Relaxed structures: SiC

The crystal structure of SiC was changed from R3m to rocksalt, P63mc (form 1) or P63mc (form 2). The composition was held, and the atoms and the lattice relaxed within each structure's symmetry.

SiC (R3m), relaxed in MS-B86bl (VASP):
{"group": "R3m", "cell": {"a": 3.092, "c": 189.736}, "sites": [["C", "3a", 0, 0, 0.01], ["C", "3a", 0, 0, 0.05], ["C", "3a", 0, 0, 0.1033], ["C", "3a", 0, 0, 0.13], ["C", "3a", 0, 0, 0.1567], ["C", "3a", 0, 0, 0.21], ["C", "3a", 0, 0, 0.2633], ["C", "3a", 0, 0, 0.29], ["C", "3a", 0, 0, 0.3167], ["C", "3a", 0, 0, 0.37], ["C", "3a", 0, 0, 0.3967], ["C", "3a", 0, 0, 0.4233], ["C", "3a", 0, 0, 0.4767], ["C", "3a", 0, 0, 0.5167], ["C", "3a", 0, 0, 0.57], ["C", "3a", 0, 0, 0.61], ["C", "3a", 0, 0, 0.6633], ["C", "3a", 0, 0, 0.69], ["C", "3a", 0, 0, 0.7434], ["C", "3a", 0, 0, 0.7834], ["C", "3a", 0, 0, 0.8367], ["C", "3a", 0, 0, 0.8633], ["C", "3a", 0, 0, 0.89], ["C", "3a", 0, 0, 0.9167], ["C", "3a", 0, 0, 0.97], ["Si", "3a", 0, 0, 0.04], ["Si", "3a", 0, 0, 0.0933], ["Si", "3a", 0, 0, 0.12], ["Si", "3a", 0, 0, 0.1467], ["Si", "3a", 0, 0, 0.2], ["Si", "3a", 0, 0, 0.2533], ["Si", "3a", 0, 0, 0.28], ["Si", "3a", 0, 0, 0.3067], ["Si", "3a", 0, 0, 0.36], ["Si", "3a", 0, 0, 0.3867], ["Si", "3a", 0, 0, 0.4133], ["Si", "3a", 0, 0, 0.4667], ["Si", "3a", 0, 0, 0.5067], ["Si", "3a", 0, 0, 0.56], ["Si", "3a", 0, 0, 0.6], ["Si", "3a", 0, 0, 0.6533], ["Si", "3a", 0, 0, 0.68], ["Si", "3a", 0, 0, 0.7333], ["Si", "3a", 0, 0, 0.7733], ["Si", "3a", 0, 0, 0.8267], ["Si", "3a", 0, 0, 0.8533], ["Si", "3a", 0, 0, 0.88], ["Si", "3a", 0, 0, 0.9067], ["Si", "3a", 0, 0, 0.96], ["Si", "3a", 0, 0, 0]]}

SiC (Fm-3m), relaxed in r2SCAN (our DFT code):
{"group": "Fm-3m", "cell": {"a": 4.028}, "sites": [["C", "4b", 0, 0, 0.5], ["Si", "4a", 0, 0, 0]]}

SiC (Fm-3m), relaxed in MS-B86bl (VASP):
{"group": "Fm-3m", "cell": {"a": 4.042}, "sites": [["C", "4b", 0, 0, 0.5], ["Si", "4a", 0, 0, 0]]}

SiC (P63mc), started as P63mc (form 1), relaxed in MS-B86bl (VASP):
{"group": "P6_3mc", "cell": {"a": 3.093, "c": 15.175}, "sites": [["C", "2a", 0, 0, 0.3744], ["C", "2b", "1/3", "2/3", 0.0415], ["C", "2b", "1/3", "2/3", 0.708], ["Si", "2a", 0, 0, 0.4997], ["Si", "2b", "1/3", "2/3", 0.1665], ["Si", "2b", "1/3", "2/3", 0.833]]}
